Relaxed structures: MgZn2Te3

One point defect at a time was put into MgZn2Te3: Zn-on-Te antisite (site 5 of 6); Zn vacancy (site 4 of 4). The perfect cell has 36 atoms. Its lattice was held, and the atoms relaxed.

A neutral Zn-on-Te antisite (site 5 of 6) in MgZn2Te3 (P3m1), 36-atom cell, spin-polarized, relaxed in r2SCAN (VASP):
{"group": "P31m", "cell": {"a": 7.608, "c": 21.714}, "sites": [["Mg", "1a", 0, 0, 0.5045], ["Mg", "2b", "1/3", "2/3", 0.4991], ["Mg", "3c", 0, 0.335, 0.8342], ["Te", "1a", 0, 0, 0.1278], ["Te", "2b", "1/3", "2/3", 0.1277], ["Te", "2b", "1/3", "2/3", 0.6261], ["Te", "3c", 0, 0.3337, 0.9641], ["Te", "3c", 0, 0.335, 0.2901], ["Te", "3c", 0, 0.6696, 0.7856], ["Te", "3c", 0, 0.6714, 0.4526], ["Zn", "1a", 0, 0, 0.0042], ["Zn", "1a", 0, 0, 0.6455], ["Zn", "2b", "1/3", "2/3", 0.0045], ["Zn", "3c", 0, 0.3335, 0.1673], ["Zn", "3c", 0, 0.6695, 0.3295], ["Zn", "3c", 0, 0.6719, 0.6612]]}

A neutral Zn-on-Te antisite (site 5 of 6) in MgZn2Te3 (P3m1), 36-atom cell, spin-polarized, relaxed in PBEsol (VASP) (doubtful):
{"group": "P31m", "cell": {"a": 7.552, "c": 21.631}, "sites": [["Mg", "1a", 0, 0, 0.5093], ["Mg", "2b", "1/3", "2/3", 0.4982], ["Mg", "3c", 0, 0.3357, 0.8346], ["Te", "1a", 0, 0, 0.1284], ["Te", "2b", "1/3", "2/3", 0.1281], ["Te", "2b", "1/3", "2/3", 0.626], ["Te", "3c", 0, 0.3337, 0.965], ["Te", "3c", 0, 0.3356, 0.2901], ["Te", "3c", 0, 0.6706, 0.7838], ["Te", "3c", 0, 0.6748, 0.4519], ["Zn", "1a", 0, 0, 0.0051], ["Zn", "1a", 0, 0, 0.6457], ["Zn", "2b", "1/3", "2/3", 0.0054], ["Zn", "3c", 0, 0.3336, 0.1677], ["Zn", "3c", 0, 0.6704, 0.3294], ["Zn", "3c", 0, 0.6732, 0.6595]]}

A neutral Zn vacancy (site 4 of 4) in MgZn2Te3 (P3m1), 36-atom cell, spin-polarized, relaxed in r2SCAN (VASP):
{"group": "P31m", "cell": {"a": 7.608, "c": 21.714}, "sites": [["Mg", "1a", 0, 0, 0.4979], ["Mg", "2b", "1/3", "2/3", 0.4982], ["Mg", "3c", 0, 0.3338, 0.8396], ["Te", "1a", 0, 0, 0.1233], ["Te", "1a", 0, 0, 0.6274], ["Te", "2b", "1/3", "2/3", 0.1272], ["Te", "2b", "1/3", "2/3", 0.6275], ["Te", "3c", 0, 0.3292, 0.9683], ["Te", "3c", 0, 0.3324, 0.2876], ["Te", "3c", 0, 0.6663, 0.4492], ["Te", "3c", 0, 0.6671, 0.7899], ["Zn", "2b", "1/3", "2/3", 0.0033], ["Zn", "3c", 0, 0.3289, 0.1644], ["Zn", "3c", 0, 0.6666, 0.3269], ["Zn", "3c", 0, 0.6667, 0.6682]]}

A neutral Zn vacancy (site 4 of 4) in MgZn2Te3 (P3m1), 36-atom cell, spin-polarized, relaxed in PBEsol (VASP) (doubtful):
{"group": "P31m", "cell": {"a": 7.552, "c": 21.631}, "sites": [["Mg", "1a", 0, 0, 0.4982], ["Mg", "2b", "1/3", "2/3", 0.4985], ["Mg", "3c", 0, 0.3337, 0.8423], ["Te", "1a", 0, 0, 0.1198], ["Te", "1a", 0, 0, 0.6284], ["Te", "2b", "1/3", "2/3", 0.1268], ["Te", "2b", "1/3", "2/3", 0.6285], ["Te", "3c", 0, 0.3202, 0.9713], ["Te", "3c", 0, 0.3322, 0.286], ["Te", "3c", 0, 0.6663, 0.4476], ["Te", "3c", 0, 0.667, 0.7905], ["Zn", "2b", "1/3", "2/3", 0.0022], ["Zn", "3c", 0, 0.3267, 0.1631], ["Zn", "3c", 0, 0.6664, 0.3253], ["Zn", "3c", 0, 0.6667, 0.669]]}
